Relaxed structures: CdZnO2

One point defect at a time was put into CdZnO2: O vacancy (next to 1 Cd and 3 Zn); O vacancy (next to 3 Cd and 1 Zn); O interstitial. The perfect cell has 28 atoms. Its lattice was held, and the atoms relaxed.

A neutral O vacancy (next to 1 Cd and 3 Zn) in CdZnO2 (R3m), 28-atom cell, relaxed in PBEsol (VASP):
{"group": "R3", "cell": {"a": 8.905, "c": 17.022}, "sites": [["Cd", "3a", 0, 0, 0.8155], ["Cd", "9b", 0.0484, 0.2421, 0.4533], ["Cd", "9b", 0.1419, 0.7183, 0.7865], ["O", "3a", 0, 0, 0.4001], ["O", "9b", 0.0434, 0.2346, 0.5829], ["O", "9b", 0.0506, 0.2352, 0.062], ["O", "9b", 0.139, 0.7064, 0.9166], ["O", "9b", 0.156, 0.7122, 0.4034], ["Zn", "3a", 0, 0, 0.2858], ["Zn", "9b", 0.054, 0.2578, 0.9495], ["Zn", "9b", 0.1445, 0.709, 0.2895]]}

A neutral O vacancy (next to 3 Cd and 1 Zn) in CdZnO2 (R3m), 28-atom cell, relaxed in PBEsol (VASP):
{"group": "R3", "cell": {"a": 8.905, "c": 17.022}, "sites": [["Cd", "3a", 0, 0, 0.0764], ["Cd", "9b", 0.0386, 0.1988, 0.7356], ["Cd", "9b", 0.1444, 0.7235, 0.0737], ["O", "3a", 0, 0, 0.2065], ["O", "9b", 0.0505, 0.2395, 0.8694], ["O", "9b", 0.0556, 0.2484, 0.3558], ["O", "9b", 0.1442, 0.7141, 0.2054], ["O", "9b", 0.149, 0.7284, 0.6879], ["Zn", "3a", 0, 0, 0.5598], ["Zn", "9b", 0.0434, 0.2377, 0.2402], ["Zn", "9b", 0.1478, 0.7162, 0.5725]]}

A neutral O interstitial in CdZnO2 (R3m), 28-atom cell, relaxed in PBEsol (VASP):
29
Lattice="-3.3658 -3.8865 -5.6741 1.6829 -4.8582 5.6741 -5.0488 0.9716 5.6741" pbc="T T T"
O -3.415 -5.736 -2.001
O -1.557 -2.955 -1.861
O -5.182 -2.88 -1.873
Zn -3.513 -5.638 -0.083
Zn -1.663 -2.951 0.063
Zn -5.158 -2.812 0.051
O -3.445 -3.741 0.545
O -1.743 -1.019 0.546
O -1.693 -6.083 0.596
O -6.707 -3.942 0.584
O -1.628 -7.462 1.144
Cd -3.326 -3.851 2.708
Cd -5.049 -0.955 2.746
Cd -1.705 -0.844 2.709
Cd -5.084 -6.733 2.759
Cd -6.736 -3.852 2.754
Cd -0.006 -3.819 2.782
Cd -1.664 -6.802 3.238
O -5.011 -4.791 3.681
O -3.338 -1.909 3.665
O -1.678 -4.751 3.766
Zn -4.919 -4.657 5.597
Zn -3.31 -1.92 5.59
Zn -5.057 0.735 5.595
Zn -1.656 -4.785 5.701
O -3.371 -5.725 6.243
O -1.658 -2.86 6.252
O -4.965 -2.788 6.285
O -3.386 -3.864 9.38
